Relaxed structures from a DFT study of Ga on Sn's site in SnO2 (P42/mnm)

They can include metastable forms, forms that only their symmetry keeps from distorting, and reference structures, such as a clean host or a free molecule. Many lattices were held, and may come from another functional.

A supercell with the defect (1 Ga, 48 O and 23 Sn atoms, charge -1), relaxed in r2SCAN:
72
Lattice="9.5296 0 0 0 9.5296 0 0 0 9.6208" pbc="T T T"
Sn 4.765 0 0
O 1.425 1.425 0
O 6.199 1.472 0
O 3.301 3.301 0
O 8.059 3.331 0
Sn 0 4.765 0
Sn 4.765 4.765 0
O 1.471 6.199 0
O 6.228 6.228 0
O 3.331 8.058 0
O 8.103 8.103 0
Ga 9.528 9.528 0
O 3.836 0.918 1.606
O 8.619 0.91 1.559
Sn 2.35 2.35 1.584
Sn 7.176 2.354 1.595
O 0.918 3.836 1.606
O 5.699 3.83 1.603
O 3.83 5.699 1.603
O 8.611 5.693 1.606
Sn 2.354 7.176 1.595
Sn 7.179 7.179 1.584
O 0.91 8.619 1.559
O 5.694 8.611 1.606
Sn 0 0 3.165
Sn 4.765 0 3.205
O 1.459 1.459 3.217
O 6.223 1.455 3.208
O 3.302 3.302 3.192
O 8.075 3.306 3.208
Sn 0 4.765 3.205
Sn 4.765 4.765 3.197
O 1.455 6.223 3.208
O 6.227 6.227 3.192
O 3.307 8.075 3.208
O 8.071 8.07 3.217
O 3.845 0.929 4.81
O 8.61 0.919 4.81
Sn 2.39 2.389 4.81
Sn 7.155 2.374 4.81
O 0.929 3.846 4.811
O 5.691 3.839 4.811
O 3.839 5.691 4.81
O 8.601 5.684 4.81
Sn 7.14 7.14 4.81
Sn 2.374 7.156 4.81
O 0.919 8.611 4.81
O 5.684 8.601 4.811
Sn 4.765 0 6.416
O 1.459 1.459 6.404
O 6.223 1.455 6.413
O 3.302 3.302 6.429
O 8.075 3.306 6.413
Sn 0 4.765 6.415
Sn 4.765 4.765 6.424
O 1.455 6.223 6.413
O 6.227 6.227 6.429
O 3.306 8.075 6.413
O 8.071 8.07 6.404
Sn 0 0 6.456
O 3.836 0.918 8.015
Sn 2.35 2.35 8.037
Sn 7.176 2.354 8.025
O 0.918 3.836 8.015
O 5.699 3.83 8.018
O 3.83 5.699 8.018
O 8.611 5.693 8.015
Sn 2.354 7.176 8.026
Sn 7.179 7.179 8.036
O 5.693 8.611 8.015
O 8.619 0.91 8.062
O 0.91 8.619 8.062

A supercell with the defect (1 Ga, 128 O and 63 Sn atoms, charge -1), relaxed in r2SCAN:
192
Lattice="-9.5296 -9.5296 0 9.5296 -9.5296 0 0 -9.5296 12.8278" pbc="T T T"
O -1.477 -15.72 0
Sn -0.003 -14.295 0
O -3.304 -12.834 0
O 1.453 -12.831 0
O -6.191 -11.007 0
O -1.455 -10.984 0
O 3.301 -10.982 0
Sn -4.765 -9.532 0
Sn 0 -9.53 0
Sn 4.765 -9.527 0
O -8.1 -8.1 0
O -3.301 -8.077 0
O 1.455 -8.075 0
O 6.19 -8.052 0
O -6.224 -6.223 0
O -1.453 -6.228 0
O 3.304 -6.225 0
Sn -4.765 -4.765 0
Sn 0.003 -4.764 0
Sn 4.765 -4.765 0
O -3.306 -3.306 0
O 1.477 -3.339 0
O -1.43 -1.429 0
Ga 0 0 0
O -0.913 -18.145 1.547
O -8.616 -10.443 1.547
Sn -2.356 -16.703 1.592
Sn 2.353 -16.706 1.58
O -3.833 -15.226 1.604
O 0.924 -15.211 1.604
O -5.696 -13.363 1.605
O -0.919 -13.356 1.606
O 3.837 -13.366 1.602
Sn -7.173 -11.886 1.592
Sn -2.381 -11.911 1.605
Sn 2.381 -11.911 1.604
Sn 7.176 -11.883 1.58
O 0.923 -10.453 1.609
O 5.681 -10.454 1.604
O -3.827 -10.449 1.606
O -5.681 -8.605 1.604
O -0.923 -8.606 1.609
O 3.827 -8.61 1.606
Sn -2.381 -7.148 1.605
Sn 2.382 -7.148 1.605
O -3.837 -5.693 1.602
O 0.919 -5.703 1.606
O -0.924 -3.848 1.604
Sn 0 -19.059 3.136
O -3.311 -17.602 3.203
O 1.459 -17.601 3.207
O 3.304 -15.755 3.189
O -1.457 -15.748 3.204
Sn -4.765 -14.294 3.198
Sn 0 -14.294 3.205
Sn 4.765 -14.295 3.201
O -8.072 -12.841 3.203
O -3.305 -12.835 3.211
O 1.455 -12.833 3.211
O 6.225 -12.834 3.189
O -6.219 -10.986 3.204
O -1.456 -10.985 3.214
O 3.303 -10.984 3.211
O 8.071 -10.988 3.207
Sn -4.765 -9.53 3.205
Sn 0 -9.529 3.22
Sn 4.765 -9.529 3.205
O -3.303 -8.075 3.211
O 1.456 -8.074 3.214
O -1.455 -6.226 3.211
O 3.305 -6.224 3.211
Sn 0 -4.765 3.205
O 0.922 -19.982 4.781
O -0.922 -18.137 4.781
O 3.845 -18.131 4.81
Sn -2.378 -16.681 4.801
Sn 2.386 -16.673 4.797
O -3.839 -15.22 4.808
O 0.928 -15.214 4.81
O 5.69 -15.22 4.81
O -5.69 -13.368 4.808
O -0.924 -13.367 4.812
O 3.84 -13.369 4.81
O 8.601 -13.375 4.81
Sn -7.151 -11.908 4.801
Sn -2.381 -11.91 4.817
Sn 2.381 -11.911 4.815
Sn 7.143 -11.916 4.797
O -3.838 -10.454 4.812
O 0.923 -10.453 4.828
O 5.684 -10.458 4.81
O -0.923 -8.606 4.828
O 3.838 -8.605 4.812
Sn -2.381 -7.149 4.815
Sn 2.381 -7.149 4.817
O 0.924 -5.692 4.812
O -1.459 -20.518 6.403
Sn 0 -19.059 6.382
O -3.306 -17.603 6.409
O 1.459 -17.6 6.403
O 6.223 -17.603 6.419
O -6.222 -15.751 6.418
O -1.457 -15.752 6.408
O 3.307 -15.751 6.409
O 8.073 -15.752 6.419
Sn -4.765 -14.294 6.411
Sn 0 -14.294 6.414
Sn 4.765 -14.294 6.417
O -8.073 -12.836 6.408
O -3.307 -12.838 6.418
O 1.457 -12.836 6.419
O 6.222 -12.838 6.409
O -6.223 -10.986 6.408
O -1.459 -10.988 6.425
O 3.306 -10.986 6.419
Sn -4.765 -9.53 6.414
Sn 0 -9.529 6.446
Sn 4.765 -9.53 6.414
O 1.459 -8.07 6.425
Sn 0 -4.765 6.414
O -0.924 -22.897 8.016
Sn -2.381 -21.44 8.011
Sn 2.381 -21.44 8.012
O -3.838 -19.983 8.016
O 0.923 -19.983 8
O -5.684 -18.131 8.017
O -0.923 -18.136 8
O 3.838 -18.135 8.016
Sn -7.143 -16.673 8.031
Sn -2.381 -16.678 8.012
Sn 2.381 -16.678 8.011
Sn 7.151 -16.681 8.027
O -8.601 -15.214 8.017
O -3.84 -15.22 8.018
O 0.924 -15.222 8.016
O 5.69 -15.22 8.019
O -5.69 -13.369 8.017
O -0.928 -13.375 8.017
O 3.839 -13.368 8.019
Sn -2.386 -11.916 8.031
Sn 2.378 -11.908 8.027
O -3.845 -10.458 8.017
O 0.922 -10.452 8.047
O -0.922 -8.607 8.047
Sn 0 -23.824 9.623
O -3.305 -22.364 9.616
O 1.455 -22.362 9.616
O -1.456 -20.515 9.614
O 3.303 -20.514 9.616
Sn -4.765 -19.059 9.623
Sn 0 -19.059 9.608
Sn 4.765 -19.059 9.623
O -8.071 -17.601 9.62
O -3.303 -17.604 9.616
O 1.456 -17.604 9.614
O 6.219 -17.602 9.624
O -6.225 -15.755 9.639
O -1.455 -15.756 9.616
O 3.305 -15.754 9.616
O 8.072 -15.748 9.624
Sn -4.765 -14.294 9.626
Sn 0 -14.294 9.623
Sn 4.765 -14.294 9.63
O -3.304 -12.834 9.639
O 1.457 -12.841 9.624
O -1.459 -10.988 9.62
O 3.311 -10.986 9.624
Sn 0 -9.529 9.692
O 0.924 -24.74 11.224
O -0.919 -22.886 11.222
O 3.837 -22.896 11.226
Sn -2.382 -21.441 11.222
Sn 2.381 -21.44 11.223
O -3.827 -19.978 11.222
O 0.923 -19.983 11.218
O 5.681 -19.984 11.224
O -5.681 -18.135 11.224
O -0.923 -18.136 11.219
O 3.827 -18.14 11.222
Sn -7.176 -16.706 11.248
Sn -2.381 -16.678 11.223
Sn 2.381 -16.678 11.222
Sn 7.173 -16.703 11.236
O -3.837 -15.223 11.226
O 0.919 -15.232 11.222
O 5.696 -15.226 11.223
O -0.924 -13.378 11.224
O 3.833 -13.363 11.223
Sn -2.353 -11.883 11.248
Sn 2.356 -11.886 11.236
O 8.616 -18.145 11.281
O 0.913 -10.443 11.281

A supercell with the defect (1 Ga, 48 O and 23 Sn atoms, charge -1), relaxed in HSE06:
72
Lattice="9.5124 0 0 0 9.5124 0 0 0 9.5805" pbc="T T T"
Ga 0 0 0
Sn 4.756 0 0
O 1.429 1.429 0
O 6.19 1.468 0
O 3.296 3.296 0
O 8.044 3.322 0
Sn 0 4.756 0
Sn 4.756 4.756 0
O 1.468 6.19 0
O 6.217 6.217 0
O 3.322 8.044 0
O 8.083 8.083 0
O 3.831 0.916 1.599
O 8.603 0.909 1.557
Sn 2.348 2.348 1.578
Sn 7.163 2.349 1.589
O 0.916 3.831 1.599
O 5.688 3.825 1.596
O 3.825 5.688 1.596
O 8.596 5.681 1.599
Sn 2.349 7.163 1.589
Sn 7.165 7.165 1.578
O 0.909 8.603 1.557
O 5.681 8.596 1.599
Sn 0 0 3.153
Sn 4.756 0 3.192
O 1.458 1.458 3.203
O 6.213 1.453 3.195
O 3.296 3.296 3.18
O 8.059 3.299 3.195
Sn 0 4.756 3.192
Sn 4.756 4.756 3.183
O 1.453 6.213 3.195
O 6.217 6.217 3.18
O 3.3 8.059 3.195
O 8.055 8.055 3.203
O 3.839 0.926 4.79
O 8.596 0.917 4.79
Sn 2.385 2.385 4.79
Sn 7.143 2.37 4.79
O 0.926 3.839 4.79
O 5.679 3.833 4.79
O 3.833 5.679 4.79
O 8.586 5.673 4.79
Sn 2.37 7.143 4.79
Sn 7.128 7.127 4.79
O 0.917 8.596 4.79
O 5.673 8.586 4.79
Sn 0 0 6.428
Sn 4.756 0 6.388
O 1.458 1.458 6.377
O 6.213 1.453 6.386
O 3.296 3.296 6.401
O 8.059 3.3 6.386
Sn 0 4.756 6.388
Sn 4.756 4.756 6.397
O 1.453 6.213 6.386
O 6.217 6.217 6.401
O 3.299 8.059 6.386
O 8.055 8.055 6.377
O 3.831 0.916 7.981
O 8.603 0.909 8.023
Sn 2.348 2.348 8.003
Sn 7.163 2.349 7.991
O 0.916 3.831 7.982
O 5.688 3.825 7.984
O 3.825 5.688 7.984
O 8.596 5.681 7.981
Sn 2.349 7.163 7.992
Sn 7.165 7.165 8.003
O 0.909 8.603 8.023
O 5.681 8.596 7.981

A supercell with the defect (1 Ga, 48 O and 23 Sn atoms, charge -1), relaxed in PBEsol:
72
Lattice="9.5435 0 0 0 9.5435 0 0 0 9.6478" pbc="T T T"
Ga 0 0 0
Sn 4.772 0 0
O 1.428 1.428 0
O 6.208 1.477 0
O 3.304 3.304 0
O 8.066 3.336 0
Sn 0 4.772 0
Sn 4.772 4.772 0
O 1.477 6.208 0
O 6.239 6.239 0
O 3.336 8.066 0
O 8.116 8.116 0
O 3.843 0.917 1.61
O 8.635 0.908 1.559
Sn 2.353 2.353 1.588
Sn 7.188 2.356 1.6
O 0.917 3.843 1.61
O 5.706 3.837 1.607
O 3.837 5.706 1.607
O 8.626 5.7 1.61
Sn 2.356 7.188 1.6
Sn 7.19 7.19 1.588
O 0.908 8.635 1.559
O 5.7 8.626 1.61
Sn 0 0 3.174
Sn 4.772 0 3.214
O 1.463 1.463 3.226
O 6.235 1.458 3.217
O 3.305 3.305 3.2
O 8.085 3.308 3.217
Sn 0 4.772 3.214
Sn 4.772 4.772 3.205
O 1.458 6.235 3.217
O 6.238 6.238 3.2
O 3.309 8.085 3.217
O 8.081 8.081 3.226
O 3.854 0.929 4.824
O 8.625 0.918 4.824
Sn 2.394 2.394 4.824
Sn 7.166 2.377 4.824
O 5.697 3.846 4.824
O 0.929 3.854 4.824
O 3.846 5.697 4.824
O 8.614 5.69 4.824
Sn 7.149 7.149 4.824
Sn 2.377 7.166 4.824
O 0.918 8.625 4.824
O 5.69 8.614 4.824
Sn 4.772 0 6.433
O 1.463 1.463 6.422
O 6.235 1.458 6.431
O 3.305 3.305 6.448
O 8.085 3.309 6.431
Sn 0 4.772 6.433
Sn 4.772 4.772 6.443
O 1.458 6.235 6.431
O 6.238 6.238 6.448
O 3.309 8.085 6.431
O 8.081 8.081 6.422
Sn 0 0 6.474
O 3.843 0.917 8.038
Sn 7.188 2.356 8.048
O 0.917 3.843 8.038
O 5.706 3.837 8.041
O 3.837 5.706 8.041
O 8.626 5.7 8.038
Sn 2.356 7.188 8.048
O 5.7 8.626 8.038
O 8.635 0.908 8.089
Sn 2.353 2.353 8.06
Sn 7.19 7.19 8.06
O 0.908 8.635 8.089
